Computed properties of RhAgCu2 (Fm-3m)

This crystal was modelled from PtAgCu2 (I4/mmm) by replacing Pt by Rh.

The geometry is from r2SCAN (our DFT code, 500 eV cutoff) under symmetry constraints. Values from PBEsol (our DFT code), the machine-learned potential PET-MAD-S 1.6 and r2SCAN+D3(BJ) (our DFT code) follow a separate relaxation.

Computing times, on virtual CPUs of a shared AMD EPYC server
Method | k-points | One run
r2SCAN (our DFT code) | 13×13×13 | 20 s on 1 CPU
r2SCAN (VASP) | 13×13×13 | not given
PBEsol (our DFT code) | 13×13×13 | 32 s on 1 CPU
MVS (VASP) | 13×13×13 | not given
r2SCAN+D3(BJ) (our DFT code) | 13×13×13 | 12 s on 1 CPU
HSE06 (our DFT code) | 12×12×12 | 22 s on 12 CPUs
PET-MAD-S 1.6 | n/a | under 1 s on 1 CPU
One run is the wall time to compute the 4-atom cell from scratch, at fixed geometry with those k-points, plus any analysis of its bands, orbitals and charges, which differs between methods.

Cubic, Fm-3m (No. 225), with a = 5.993 Å
Cu 8c (1/4, 1/4, 1/4)
Ag 4b (0, 0, 1/2)
Rh 4a (0, 0, 0)

Formation energy (eV/atom): r2SCAN gives 0.124, PBEsol gives 0.139, PET-MAD-S 1.6 gives 0.103, r2SCAN+D3(BJ) gives 0.126
Volume per atom (Å³): r2SCAN gives 13.45, PBEsol gives 13.21, PET-MAD-S 1.6 gives 13.48, r2SCAN+D3(BJ) gives 13.17
Bulk modulus (GPa): PBEsol gives 177, PET-MAD-S 1.6 gives 153
Shear modulus (GPa): PBEsol gives 46, PET-MAD-S 1.6 gives 40
Highest TO phonon at Γ (cm⁻¹): PBEsol gives 216, PET-MAD-S 1.6 gives 209

It has no band gap in r2SCAN. It has none in HSE06 either.

At 0 K, PBEsol finds no imaginary vibration at the zone centre. In r2SCAN it is unstable against its elements.